Relaxed structures: Sc3In2AlN6

One point defect at a time was put into Sc3In2AlN6: Al-on-Sc antisite (site 1 of 2); In vacancy; Al-on-In antisite. The perfect cell has 36 atoms. Its lattice was held, and the atoms relaxed.

A neutral Al-on-Sc antisite (site 1 of 2) in Sc3In2AlN6 (P-3m1), 36-atom cell, relaxed in r2SCAN (VASP):
{"group": "P31m", "cell": {"a": 5.532, "c": 15.421}, "sites": [["Al", "1a", 0, 0, 0.8413], ["Al", "3c", 0, 0.3177, 0.9983], ["In", "1a", 0, 0, 0.3283], ["In", "2b", "1/3", "2/3", 0.3287], ["In", "3c", 0, 0.6678, 0.6735], ["N", "1a", 0, 0, 0.0726], ["N", "1a", 0, 0, 0.5819], ["N", "2b", "1/3", "2/3", 0.0703], ["N", "2b", "1/3", "2/3", 0.5841], ["N", "3c", 0, 0.3186, 0.7644], ["N", "3c", 0, 0.3334, 0.2384], ["N", "3c", 0, 0.6665, 0.4184], ["N", "3c", 0, 0.6863, 0.9239], ["Sc", "2b", "1/3", "2/3", 0.844], ["Sc", "3c", 0, 0.3326, 0.501], ["Sc", "3c", 0, 0.6642, 0.1561]]}

A neutral Al-on-Sc antisite (site 1 of 2) in Sc3In2AlN6 (P-3m1), 36-atom cell, relaxed in PBEsol (VASP):
{"group": "P31m", "cell": {"a": 5.51, "c": 15.32}, "sites": [["Al", "1a", 0, 0, 0.8414], ["Al", "3c", 0, 0.3214, 0.9985], ["In", "1a", 0, 0, 0.3283], ["In", "2b", "1/3", "2/3", 0.3286], ["In", "3c", 0, 0.6677, 0.6731], ["N", "1a", 0, 0, 0.0734], ["N", "1a", 0, 0, 0.5812], ["N", "2b", "1/3", "2/3", 0.071], ["N", "2b", "1/3", "2/3", 0.5833], ["N", "3c", 0, 0.3191, 0.7646], ["N", "3c", 0, 0.3334, 0.2379], ["N", "3c", 0, 0.6665, 0.4189], ["N", "3c", 0, 0.6836, 0.9239], ["Sc", "2b", "1/3", "2/3", 0.8437], ["Sc", "3c", 0, 0.3326, 0.5008], ["Sc", "3c", 0, 0.6649, 0.1563]]}

A neutral In vacancy in Sc3In2AlN6 (P-3m1), 36-atom cell, spin-polarized, relaxed in r2SCAN (VASP):
{"group": "P31m", "cell": {"a": 5.532, "c": 15.421}, "sites": [["Al", "3c", 0, 0.6638, 0.9974], ["In", "2b", "1/3", "2/3", 0.6725], ["In", "3c", 0, 0.3344, 0.3293], ["N", "1a", 0, 0, 0.4168], ["N", "1a", 0, 0, 0.9298], ["N", "2b", "1/3", "2/3", 0.4164], ["N", "2b", "1/3", "2/3", 0.9304], ["N", "3c", 0, 0.3336, 0.0727], ["N", "3c", 0, 0.3489, 0.5782], ["N", "3c", 0, 0.6515, 0.7664], ["N", "3c", 0, 0.6671, 0.238], ["Sc", "1a", 0, 0, 0.1558], ["Sc", "2b", "1/3", "2/3", 0.1562], ["Sc", "3c", 0, 0.3248, 0.8374], ["Sc", "3c", 0, 0.6742, 0.5057]]}

A neutral In vacancy in Sc3In2AlN6 (P-3m1), 36-atom cell, spin-polarized, relaxed in PBEsol (VASP) (doubtful):
{"group": "P31m", "cell": {"a": 5.51, "c": 15.32}, "sites": [["Al", "3c", 0, 0.664, 0.9974], ["In", "2b", "1/3", "2/3", 0.6724], ["In", "3c", 0, 0.3343, 0.3293], ["N", "1a", 0, 0, 0.417], ["N", "1a", 0, 0, 0.9293], ["N", "2b", "1/3", "2/3", 0.4172], ["N", "2b", "1/3", "2/3", 0.9297], ["N", "3c", 0, 0.3335, 0.0729], ["N", "3c", 0, 0.3479, 0.5779], ["N", "3c", 0, 0.653, 0.7669], ["N", "3c", 0, 0.6671, 0.2372], ["Sc", "1a", 0, 0, 0.1558], ["Sc", "2b", "1/3", "2/3", 0.1563], ["Sc", "3c", 0, 0.325, 0.8373], ["Sc", "3c", 0, 0.6745, 0.5063]]}

A neutral Al-on-In antisite in Sc3In2AlN6 (P-3m1), 36-atom cell, relaxed in r2SCAN (VASP):
{"group": "P31m", "cell": {"a": 5.532, "c": 15.421}, "sites": [["Al", "1a", 0, 0, 0.6716], ["Al", "3c", 0, 0.6666, 0.9982], ["In", "2b", "1/3", "2/3", 0.6716], ["In", "3c", 0, 0.3337, 0.3303], ["N", "1a", 0, 0, 0.42], ["N", "1a", 0, 0, 0.9254], ["N", "2b", "1/3", "2/3", 0.4212], ["N", "2b", "1/3", "2/3", 0.9243], ["N", "3c", 0, 0.313, 0.588], ["N", "3c", 0, 0.3337, 0.0716], ["N", "3c", 0, 0.6666, 0.2398], ["N", "3c", 0, 0.687, 0.7552], ["Sc", "1a", 0, 0, 0.1569], ["Sc", "2b", "1/3", "2/3", 0.1569], ["Sc", "3c", 0, 0.3311, 0.8395], ["Sc", "3c", 0, 0.6689, 0.5036]]}

A neutral Al-on-In antisite in Sc3In2AlN6 (P-3m1), 36-atom cell, relaxed in PBEsol (VASP):
{"group": "P31m", "cell": {"a": 5.51, "c": 15.32}, "sites": [["Al", "1a", 0, 0, 0.6716], ["Al", "3c", 0, 0.6669, 0.9982], ["In", "2b", "1/3", "2/3", 0.6716], ["In", "3c", 0, 0.3336, 0.3303], ["N", "1a", 0, 0, 0.4205], ["N", "1a", 0, 0, 0.925], ["N", "2b", "1/3", "2/3", 0.4217], ["N", "2b", "1/3", "2/3", 0.9238], ["N", "3c", 0, 0.3129, 0.5874], ["N", "3c", 0, 0.3337, 0.0721], ["N", "3c", 0, 0.6666, 0.2392], ["N", "3c", 0, 0.6871, 0.7558], ["Sc", "1a", 0, 0, 0.1571], ["Sc", "2b", "1/3", "2/3", 0.1569], ["Sc", "3c", 0, 0.3315, 0.8395], ["Sc", "3c", 0, 0.6686, 0.5036]]}
